Relaxed structures: In2GaAlN4

One point defect at a time was put into In2GaAlN4: Ga vacancy; Al-on-Ga antisite; Al-on-In antisite. The perfect cell has 32 atoms. Its lattice was held, and the atoms relaxed.

In2GaAlN4 (P-42m), relaxed in r2SCAN (our DFT code):
{"group": "P-42m", "cell": {"a": 4.688, "c": 4.758}, "sites": [["Al", "1b", 0.5, 0.5, 0.5], ["Ga", "1c", 0, 0, 0.5], ["In", "2e", 0, 0.5, 0], ["N", "4n", 0.2556, 0.2556, 0.2853]]}

In2GaAlN4 (P-42m), relaxed in SOGGA (VASP):
{"group": "P-42m", "cell": {"a": 4.678, "c": 4.736}, "sites": [["Al", "1b", 0.5, 0.5, 0.5], ["Ga", "1c", 0, 0, 0.5], ["In", "2e", 0, 0.5, 0], ["N", "4n", 0.2549, 0.2549, 0.2851]]}

In2GaAlN4 (P-42m), relaxed in HSE06 (our DFT code):
{"group": "P-42m", "cell": {"a": 4.684, "c": 4.74}, "sites": [["Al", "1b", 0.5, 0.5, 0.5], ["Ga", "1c", 0, 0, 0.5], ["In", "2e", 0, 0.5, 0], ["N", "4n", 0.2554, 0.2554, 0.2839]]}

A neutral Ga vacancy in In2GaAlN4 (P-42m), 32-atom cell, spin-polarized, relaxed in r2SCAN (our DFT code):
{"group": "I-42m", "cell": {"a": 9.375, "c": 9.516}, "sites": [["Al", "8i", 0.2425, 0.2425, 0.997], ["Ga", "2a", 0, 0, 0], ["Ga", "4c", 0, 0.5, 0], ["In", "16j", 0.0044, 0.2507, 0.2525], ["N", "8i", 0.1241, 0.1241, 0.109], ["N", "8i", 0.1506, 0.1506, 0.6234], ["N", "16j", 0.1249, 0.3704, 0.8929]]}

A neutral Ga vacancy in In2GaAlN4 (P-42m), 32-atom cell, spin-polarized, relaxed in PBEsol (our DFT code):
{"group": "I-42m", "cell": {"a": 9.375, "c": 9.491}, "sites": [["Al", "8i", 0.2429, 0.2429, 0.9974], ["Ga", "2a", 0, 0, 0], ["Ga", "4c", 0, 0.5, 0], ["In", "16j", 0.0036, 0.2503, 0.253], ["N", "8i", 0.1239, 0.1239, 0.1096], ["N", "8i", 0.1499, 0.1499, 0.6233], ["N", "16j", 0.1248, 0.3708, 0.8927]]}

A neutral Ga vacancy in In2GaAlN4 (P-42m), 32-atom cell, spin-polarized, relaxed in SOGGA (VASP):
{"group": "I-42m", "cell": {"a": 9.355, "c": 9.471}, "sites": [["Al", "8i", 0.2428, 0.2428, 0.9973], ["Ga", "2a", 0, 0, 0], ["Ga", "4c", 0, 0.5, 0], ["In", "16j", 0.0037, 0.2503, 0.253], ["N", "8i", 0.1238, 0.1238, 0.1095], ["N", "8i", 0.1495, 0.1495, 0.6228], ["N", "16j", 0.1246, 0.3709, 0.8928]]}

A neutral Ga vacancy in In2GaAlN4 (P-42m), 32-atom cell, spin-polarized, relaxed in HSE06 (our DFT code):
{"group": "I-42m", "cell": {"a": 9.368, "c": 9.48}, "sites": [["Al", "8i", 0.2423, 0.2423, 0.9967], ["Ga", "2a", 0, 0, 0], ["Ga", "4c", 0, 0.5, 0], ["In", "16j", 0.0047, 0.251, 0.2523], ["N", "8i", 0.1241, 0.1241, 0.1097], ["N", "8i", 0.1505, 0.1505, 0.6238], ["N", "16j", 0.1249, 0.3704, 0.8922]]}

A neutral Al-on-Ga antisite in In2GaAlN4 (P-42m), 32-atom cell, relaxed in r2SCAN (our DFT code):
{"group": "I-42m", "cell": {"a": 9.375, "c": 9.516}, "sites": [["Al", "2b", 0, 0, 0.5], ["Al", "8i", 0.2491, 0.2491, 0.5002], ["Ga", "2a", 0, 0, 0], ["Ga", "4c", 0, 0.5, 0], ["In", "16j", 0.0005, 0.2493, 0.7494], ["N", "8i", 0.1245, 0.1245, 0.6042], ["N", "8i", 0.1282, 0.1282, 0.1074], ["N", "16j", 0.1278, 0.3721, 0.8923]]}

A neutral Al-on-Ga antisite in In2GaAlN4 (P-42m), 32-atom cell, relaxed in PBEsol (our DFT code):
{"group": "I-42m", "cell": {"a": 9.375, "c": 9.491}, "sites": [["Al", "2b", 0, 0, 0.5], ["Al", "8i", 0.2492, 0.2492, 0.5002], ["Ga", "2a", 0, 0, 0], ["Ga", "4c", 0, 0.5, 0], ["In", "16j", 0.0004, 0.2493, 0.7493], ["N", "8i", 0.1245, 0.1245, 0.6046], ["N", "8i", 0.128, 0.128, 0.1076], ["N", "16j", 0.1275, 0.3722, 0.8921]]}

A neutral Al-on-Ga antisite in In2GaAlN4 (P-42m), 32-atom cell, relaxed in SOGGA (VASP):
{"group": "I-42m", "cell": {"a": 9.355, "c": 9.471}, "sites": [["Al", "2b", 0, 0, 0.5], ["Al", "8i", 0.2492, 0.2492, 0.5002], ["Ga", "2a", 0, 0, 0], ["Ga", "4c", 0, 0.5, 0], ["In", "16j", 0.0004, 0.2493, 0.7494], ["N", "8i", 0.1246, 0.1246, 0.6045], ["N", "8i", 0.1278, 0.1278, 0.1075], ["N", "16j", 0.1274, 0.3724, 0.8923]]}

A neutral Al-on-Ga antisite in In2GaAlN4 (P-42m), 32-atom cell, relaxed in HSE06 (our DFT code):
{"group": "I-42m", "cell": {"a": 9.368, "c": 9.48}, "sites": [["Al", "2b", 0, 0, 0.5], ["Al", "8i", 0.2491, 0.2491, 0.5], ["Ga", "2a", 0, 0, 0], ["Ga", "4c", 0, 0.5, 0], ["In", "16j", 0.0004, 0.2493, 0.7493], ["N", "8i", 0.1245, 0.1245, 0.6049], ["N", "8i", 0.1282, 0.1282, 0.1081], ["N", "16j", 0.1276, 0.3721, 0.8916]]}

A neutral Al-on-In antisite in In2GaAlN4 (P-42m), 32-atom cell, relaxed in r2SCAN (our DFT code):
{"group": "I222", "cell": {"a": 9.375, "b": 9.375, "c": 9.516}, "sites": [["Al", "2a", 0, 0, 0], ["Al", "8k", 0.2471, 0.0014, 0.7534], ["Ga", "8k", 0.0011, 0.247, 0.7534], ["In", "2b", 0, 0.5, 0.5], ["In", "2c", 0, 0, 0.5], ["In", "2d", 0, 0.5, 0], ["In", "8k", 0.2475, 0.2475, 0.0003], ["N", "8k", 0.1161, 0.11, 0.1286], ["N", "8k", 0.1268, 0.3752, 0.3558], ["N", "8k", 0.1287, 0.1233, 0.6421], ["N", "8k", 0.1304, 0.3786, 0.8556]]}

A neutral Al-on-In antisite in In2GaAlN4 (P-42m), 32-atom cell, relaxed in PBEsol (our DFT code):
{"group": "I222", "cell": {"a": 9.375, "b": 9.375, "c": 9.491}, "sites": [["Al", "2a", 0, 0, 0], ["Al", "8k", 0.2471, 0.0011, 0.7533], ["Ga", "8k", 0.0009, 0.2469, 0.7533], ["In", "2b", 0, 0.5, 0.5], ["In", "2c", 0, 0, 0.5], ["In", "2d", 0, 0.5, 0], ["In", "8k", 0.2474, 0.2474, 0.0004], ["N", "8k", 0.1161, 0.1103, 0.1289], ["N", "8k", 0.1266, 0.3752, 0.356], ["N", "8k", 0.1287, 0.1235, 0.6418], ["N", "8k", 0.13, 0.3783, 0.856]]}

A neutral Al-on-In antisite in In2GaAlN4 (P-42m), 32-atom cell, relaxed in SOGGA (VASP):
{"group": "I222", "cell": {"a": 9.355, "b": 9.355, "c": 9.471}, "sites": [["Al", "2a", 0, 0, 0], ["Al", "8k", 0.2471, 0.0011, 0.7533], ["Ga", "8k", 0.0009, 0.2469, 0.7533], ["In", "2b", 0, 0.5, 0.5], ["In", "2c", 0, 0, 0.5], ["In", "2d", 0, 0.5, 0], ["In", "8k", 0.2474, 0.2474, 0.0004], ["N", "8k", 0.116, 0.1104, 0.1291], ["N", "8k", 0.1264, 0.375, 0.3558], ["N", "8k", 0.1285, 0.1236, 0.6419], ["N", "8k", 0.1298, 0.3782, 0.8558]]}

A neutral Al-on-In antisite in In2GaAlN4 (P-42m), 32-atom cell, relaxed in HSE06 (our DFT code):
{"group": "I222", "cell": {"a": 9.368, "b": 9.368, "c": 9.48}, "sites": [["Al", "2a", 0, 0, 0], ["Al", "8k", 0.2472, 0.0015, 0.7532], ["Ga", "8k", 0.0012, 0.247, 0.7532], ["In", "2b", 0, 0.5, 0.5], ["In", "2c", 0, 0, 0.5], ["In", "2d", 0, 0.5, 0], ["In", "8k", 0.2473, 0.2473, 0.0002], ["N", "8k", 0.1163, 0.1104, 0.1286], ["N", "8k", 0.1267, 0.3753, 0.3565], ["N", "8k", 0.1288, 0.1234, 0.6413], ["N", "8k", 0.1302, 0.3786, 0.8564]]}
